Monoclinic Ca2In4SiGe3 from first principles

This crystal was derived from CaIn2Ge2 (P-3m1) by replacing 25% of the Ge by Si in an ordered pattern.

Structure relaxed by PBEsol in a DFT program. Relaxed separately: the machine-learned potential PET-MAD-S 1.6 and r2SCAN.

Computing times, on virtual CPUs of a shared AMD EPYC server
Method | k-points | One run
PBEsol | 8×8×8 | 4.1 min on 1 CPU
r2SCAN | 8×8×8 | 2.7 min on 2 CPUs
PET-MAD-S 1.6 | n/a | under 1 s on 1 CPU
One run is the wall time to compute the 10-atom cell from scratch, at fixed geometry with those k-points, plus any analysis of its bands, orbitals and charges, which differs between methods.

The density of states is a broadened average over interpolated bands, and can be 20% or more from the value at the Fermi level itself.

The crystal is monoclinic (Cm). Its primitive cell in fractional coordinates:
a, b, c = 4.427, 7.628, 8.416 Å; α, β, γ = 116.96°, 105.25°, 90°
Ca 0.0006 0.9972 0.0012
Ca 0.4995 0.5031 0.9991
Si 0.6215 0.9549 0.243
Ge 0.1153 0.4492 0.2305
Ge 0.3844 0.0504 0.7688
Ge 0.882 0.5487 0.764
In 0.8213 0.1527 0.6426
In 0.3196 0.6531 0.6392
In 0.1782 0.8472 0.3564
In 0.6775 0.3436 0.355

Property | PBEsol | PET-MAD-S 1.6 | r2SCAN
Formation energy (eV/atom) | −0.261 | −0.326 | −0.327
Volume per atom (Å³) | 24.21 | 25.09 | 24.90
Bulk modulus (GPa) | 51 | 50 | n/a
Density of states within 0.4 eV of E_F (states/eV per atom) | 0.18 | n/a | 0.12
Shear modulus (GPa) | 27 | 29 | n/a
Debye temperature from elasticity (K) | 257 | 266 | n/a

It has no band gap in PBEsol.

At 0 K, PBEsol finds no imaginary vibration at the zone centre.